Relaxed structures: Cs2Ru4As3P

In Cs2Ru4As3P, every Cs atom was replaced by K or Ba. Each began in the structure of Cs2Ru4As3P, and the atoms and the lattice relaxed within its symmetry.

Cs2Ru4As3P (Amm2), relaxed in N12 (VASP):
{"group": "Amm2", "cell": {"a": 5.772, "b": 5.77, "c": 14.129}, "sites": [["As", "2a", 0, 0, 0.3367], ["As", "2b", 0.5, 0, 0.1593], ["As", "2b", 0.5, 0, 0.8365], ["Cs", "2a", 0, 0, 0.0017], ["Cs", "2b", 0.5, 0, 0.5011], ["P", "2a", 0, 0, 0.6749], ["Ru", "8f", 0.2486, 0.2486, 0.7474]]}

Cs2Ru4As3P (Amm2), relaxed in HSE06 (our DFT code):
{"group": "Amm2", "cell": {"a": 5.85, "b": 5.851, "c": 14.204}, "sites": [["As", "2a", 0, 0, 0.6682], ["As", "2b", 0.5, 0, 0.1687], ["As", "2b", 0.5, 0, 0.8453], ["Cs", "2a", 0, 0, 0.0021], ["Cs", "2b", 0.5, 0, 0.4974], ["P", "2a", 0, 0, 0.3035], ["Ru", "8f", 0.2534, 0.2468, 0.7537]]}

K2Ru4As3P (Amm2), relaxed in PBEsol (our DFT code):
{"group": "Amm2", "cell": {"a": 5.72, "b": 5.718, "c": 12.503}, "sites": [["As", "2a", 0, 0, 0.3525], ["As", "2b", 0.5, 0, 0.1441], ["As", "2b", 0.5, 0, 0.8517], ["K", "2a", 0, 0, 0.0011], ["K", "2b", 0.5, 0, 0.5007], ["P", "2a", 0, 0, 0.6614], ["Ru", "8f", 0.2481, 0.2482, 0.7471]]}

K2Ru4As3P (Amm2), relaxed in N12 (VASP):
{"group": "Amm2", "cell": {"a": 5.741, "b": 5.74, "c": 12.601}, "sites": [["As", "2a", 0, 0, 0.3489], ["As", "2b", 0.5, 0, 0.1472], ["As", "2b", 0.5, 0, 0.8482], ["K", "2a", 0, 0, 0.002], ["K", "2b", 0.5, 0, 0.5012], ["P", "2a", 0, 0, 0.6636], ["Ru", "8f", 0.2485, 0.2486, 0.7472]]}

K2Ru4As3P (Amm2), relaxed in HSE06 (our DFT code):
{"group": "Amm2", "cell": {"a": 5.801, "b": 5.793, "c": 12.71}, "sites": [["As", "2a", 0, 0, 0.3448], ["As", "2b", 0.5, 0, 0.1499], ["As", "2b", 0.5, 0, 0.8428], ["K", "2a", 0, 0, 0.0011], ["K", "2b", 0.5, 0, 0.5011], ["P", "2a", 0, 0, 0.6719], ["Ru", "8f", 0.248, 0.2483, 0.7471]]}

Ba2Ru4As3P (Amm2), relaxed in PBEsol (our DFT code):
{"group": "Amm2", "cell": {"a": 5.813, "b": 5.813, "c": 12.037}, "sites": [["As", "2a", 0, 0, 0.6469], ["As", "2b", 0.5, 0, 0.1484], ["As", "2b", 0.5, 0, 0.854], ["Ba", "2a", 0, 0, 0.9987], ["Ba", "2b", 0.5, 0, 0.4998], ["P", "2a", 0, 0, 0.3413], ["Ru", "8f", 0.2464, 0.2469, 0.2527]]}

Ba2Ru4As3P (Amm2), relaxed in N12 (VASP):
{"group": "Amm2", "cell": {"a": 5.812, "b": 5.813, "c": 11.913}, "sites": [["As", "2a", 0, 0, 0.6472], ["As", "2b", 0.5, 0, 0.1485], ["As", "2b", 0.5, 0, 0.854], ["Ba", "2a", 0, 0, 0.9984], ["Ba", "2b", 0.5, 0, 0.4991], ["P", "2a", 0, 0, 0.3425], ["Ru", "8f", 0.2471, 0.2475, 0.2526]]}

Ba2Ru4As3P (Amm2), relaxed in HSE06 (our DFT code):
{"group": "Amm2", "cell": {"a": 5.84, "b": 5.84, "c": 12.183}, "sites": [["As", "2a", 0, 0, 0.6509], ["As", "2b", 0.5, 0, 0.1524], ["As", "2b", 0.5, 0, 0.8494], ["Ba", "2a", 0, 0, 0.9986], ["Ba", "2b", 0.5, 0, 0.5005], ["P", "2a", 0, 0, 0.3372], ["Ru", "8f", 0.2459, 0.2464, 0.2527]]}
